Hf2VSn (P4/mmm)

Hf2VSn was derived from Hf2VIn (P4/mmm) by replacing In by Sn.

Method
r2SCAN: meta-GGA DFT (VASP), gave the structure
PBEsol: plane-wave DFT (VASP), relaxed for itself
PBEsol+SOC: plane-wave DFT (VASP), at the r2SCAN geometry
RPA@r2SCAN: random-phase approximation (VASP), at the r2SCAN geometry

Computing times, on virtual CPUs of a shared Intel Xeon server
Method | k-points | One run
r2SCAN (VASP) | 11×11×6 | 3.2 min on 1 CPU
PBEsol (VASP) | 11×11×6 | 68 s on 1 CPU
PBEsol+SOC (VASP) | 11×11×6 | 3.8 min on 2 CPUs
TASK (VASP) | 11×11×6 | 2.4 min on 1 CPU
RPA@r2SCAN (VASP) | n/a | 53 min on 16 CPUs
One run is the wall time to compute the 4-atom cell from scratch, at fixed geometry with those k-points, plus any analysis of its bands, orbitals and charges, which differs between methods. The RPA's time for a cell covers about twenty starts of its program, on the primitive cell and several k-meshes, which count as one run.

The RPA's numerical error is about 5 meV per atom in a crystal with a clear gap and 15 in one without, or at times three times that, so it doesn't resolve smaller differences. Optical values are for the mean permittivity over polarisations, from direct transitions, broadened by 0.1 eV or more, and lack excitons, local fields and phonons. They have a k-mesh of their own (22×22×12), which can leave them a few per cent off. Free electrons have Gaussian fillings of 0.2 eV here, and an assumed damping of 0.1 eV. In tests on known metals, the reflectance of orange or red light was typically 5 points off, but up to 30 in coloured ones such as copper and gold. In tests on known crystals, the index and extinction at 193 nm were typically 0.1 off, and at times 0.6. The Fermi velocity is from interpolated bands, which at times puts it 10 to 20% too low. The density of states is a broadened average over interpolated bands, and can be 20% or more from the value at the Fermi level itself.

Structure
The crystal is tetragonal (P4/mmm). Its primitive cell in POSCAR format:
Hf2VSn
1.0
-3.5079 0 0
0 -3.5079 0
0 0 6.3385
V Sn Hf
1 1 2
Direct
0.5 0.5 0
0.5 0.5 0.5
0 0 0.2319
0 0 0.7681

Properties
Property | Method and value
Formation energy (eV/atom) | r2SCAN gives −0.175, PBEsol gives −0.190, RPA@r2SCAN gives −0.187
Volume per atom (Å³) | r2SCAN gives 19.50, PBEsol gives 19.02
Reflectance at 589 nm (%) | r2SCAN gives 47.9, PBEsol gives 49.2
Refractive index at 589 nm | r2SCAN gives 3.43, PBEsol gives 3.95
Extinction coefficient at 193 nm | r2SCAN gives 2.37, PBEsol gives 2.42
Density of states at E_F (states/eV per atom) | r2SCAN gives 0.76, PBEsol gives 0.88, PBEsol+SOC gives 0.93
Highest phonon at Γ (cm⁻¹) | PBEsol gives 208
Mean Fermi velocity (10⁵ m/s) | r2SCAN gives 3.3, PBEsol gives 2.9

It has no band gap in r2SCAN, and the states at the Fermi level are mainly V d and Hf d.

Stability
At 0 K, PBEsol finds no imaginary vibration at the zone centre, though the machine-learned potential SevenNet-l3i5 finds a vibration that is very soft or unstable.